Crystal record: MgTi3Ru4 (R-3m)

This crystal was derived from MgTi3Co4 (R-3m) by replacing Co by Fe, then replacing Fe by Ru.

Structure relaxed by r2SCAN in our DFT code. Relaxed separately: PBEsol (our DFT code) and the machine-learned potential SevenNet-0.

Computing times, on virtual CPUs of a shared AMD EPYC server
Method | k-points | One run
r2SCAN (our DFT code) | 10×10×10 | 1.8 min on 1 CPU
PBEsol (our DFT code) | 10×10×10 | 46 s on 1 CPU
rMS-RPBEl (VASP) | 10×10×10 | not given
r2SCAN (our DFT code, second run) | 10×10×10 | 61 s on 1 CPU
SevenNet-0 | n/a | under 1 s on 1 CPU
One run is the wall time to compute the 8-atom cell from scratch, at fixed geometry with those k-points, plus any analysis of its bands, orbitals and charges, which differs between methods.

The density of states is a broadened average over interpolated bands, and can be 20% or more from the value at the Fermi level itself.

Property | Method and value
Formation energy (eV/atom) | r2SCAN gives −0.630, PBEsol gives −0.542, SevenNet-0 gives −0.634
Volume per atom (Å³) | r2SCAN gives 14.41, PBEsol gives 14.17, SevenNet-0 gives 14.89
Bulk modulus (GPa) | r2SCAN gives 203, PBEsol gives 207, SevenNet-0 gives 172
Density of states at E_F (states/eV per atom) | r2SCAN gives 0.64, PBEsol gives 0.66
Shear modulus (GPa) | r2SCAN gives 89, PBEsol gives 91, SevenNet-0 gives 46
Debye temperature from elasticity (K) | r2SCAN gives 451, PBEsol gives 453, SevenNet-0 gives 327
Highest phonon at Γ (cm⁻¹) | PBEsol gives 344, SevenNet-0 gives 292

It has no band gap in r2SCAN, and the states at the Fermi level are mainly Ru d and Ti d.

At 0 K, PBEsol finds no imaginary vibration at the zone centre.

The crystal is trigonal (R-3m). Its primitive cell in fractional coordinates:
a, b, c = 4.349, 4.349, 7.474 Å; α, β, γ = 106.91°, 106.91°, 60°
Mg 0 0 0
Ti 0.5 0.5 0.5
Ti 0.2531 0.2531 0.7593
Ti 0.7469 0.7469 0.2407
Ru 0.1272 0.1272 0.3817
Ru 0.8728 0.8728 0.6183
Ru 0.3788 0.3788 0.1363
Ru 0.6212 0.6212 0.8637